Cubic Mn2VSi from first principles

This crystal was built from Mn3Si (Fm-3m) by replacing 33.3% of the Mn by V in an ordered pattern.

We optimised the atoms and lattice with plane-wave PBEsol in VASP, keeping the symmetry. We then ran rMS-RPBEl (VASP) on the result. For comparison we relaxed it with the machine-learned potential SevenNet-0 and LDA (GPAW).

Computing times, on virtual CPUs of a shared Intel Xeon server
Method | k-points | One run
PBEsol (VASP) | 11×11×11 | not given
LDA (GPAW) | 11×11×11 | 3.2 min on 2 CPUs
rMS-RPBEl (VASP) | 11×11×11 | not given
HSE06 (VASP) | 10×10×10 | not given
HSE03 (VASP) | 10×10×10 | not given
RPA@PBEsol (VASP) | n/a | not given
SevenNet-0 | n/a | under 1 s on 1 CPU
PBEsol+DMFT (w2dynamics) | 10×10×10 | not given
One run is the wall time to compute the 4-atom cell from scratch, at fixed geometry with those k-points, plus any analysis of its bands, orbitals and charges, which differs between methods. HSE06 (VASP) takes its exact exchange from every second k-point along each axis. HSE03 (VASP) takes its exact exchange from every second k-point along each axis. The RPA's time for a cell covers about twenty starts of its program, on the primitive cell and several k-meshes, which count as one run. DMFT's k-points and times are for primitive cells, which can have fewer atoms, and one run covers its bands and all the iterations of its loop.

The formation energy's elemental references include antiferromagnetic fcc Mn. rMS-RPBEl is a regularised meta-GGA “made simple”, meant for molecules on metals. The density of states is a broadened average over interpolated bands, and can be 20% or more from the value at the Fermi level itself. The spins were started parallel, and another order may lie lower.

Property | Method and value
Formation energy (eV/atom) | SevenNet-0 gives −0.380, LDA gives −0.245
Spin moment per atom (μB) | rMS-RPBEl gives 1.23, LDA gives 0.25
Volume per atom (Å³) | SevenNet-0 gives 11.47, LDA gives 11.06
Bulk modulus (GPa) | SevenNet-0 gives 194
Density of states within 0.4 eV of E_F (states/eV per atom) | rMS-RPBEl gives 0.71, LDA gives 1.35

Dynamical mean-field theory (PBEsol+DMFT in w2dynamics; U = 6 eV and J = 0.76 eV on Mn d; U = 4.9 eV and J = 0.64 eV on V d) describes the paramagnet at 600 K. Such results depend on U and J. The paramagnet is a metal whose quasiparticles are damped, so its mass enhancement is rough. It has a mass enhancement of 2.8 and unscreened d moments of up to 1.6 μB.

At 0 K, SevenNet-0 finds no imaginary vibration in a supercell of 32 atoms. The RPA's numerical error is about 5 meV per atom in a crystal with a clear gap and 15 in one without (40 in a magnetic metal), or at times three times that, so it doesn't resolve smaller differences. Its formation energies count from magnetic elements whose own energies can be 0.1 to 0.2 eV per atom off. In RPA@PBEsol (VASP), at the PBEsol geometry and so with some strain energy, this crystal's formation energy from the elements is −0.182 eV/atom.

The crystal is cubic (F-43m). Its primitive cell in fractional coordinates:
a, b, c = 4.01, 4.01, 4.01 Å; α, β, γ = 60°, 60°, 60°
Si 0.5 0.5 0.5
Mn 0 0 0
Mn 0.75 0.75 0.75
V 0.25 0.25 0.25